Relaxed structures: AuCuCl2

In AuCuCl2 at 1.5 GPa, every Cl atom was replaced by F, Br or I. Each began in the structure of AuCuCl2, and the atoms and the lattice relaxed at 1.5 GPa within its symmetry.

AuCuF2 (R3m), at 1.5 GPa, spin-polarized, relaxed in PBE (VASP):
{"group": "R3m", "cell": {"a": 2.891, "c": 22.748}, "sites": [["Au", "3a", 0, 0, 0.0171], ["Cu", "3a", 0, 0, 0.5142], ["F", "3a", 0, 0, 0.1237], ["F", "3a", 0, 0, 0.5951]]}

AuCuBr2 (R3m), at 1.5 GPa, relaxed in PBE (VASP):
{"group": "R3m", "cell": {"a": 4.002, "c": 21.964}, "sites": [["Au", "3a", 0, 0, 0.0118], ["Br", "3a", 0, 0, 0.1269], ["Br", "3a", 0, 0, 0.6096], ["Cu", "3a", 0, 0, 0.5017]]}

AuCuI2 (R3m), at 1.5 GPa, relaxed in PBE (VASP):
{"group": "R3m", "cell": {"a": 4.364, "c": 21.915}, "sites": [["Au", "3a", 0, 0, 0.0055], ["Cu", "3a", 0, 0, 0.4986], ["I", "3a", 0, 0, 0.1293], ["I", "3a", 0, 0, 0.6167]]}
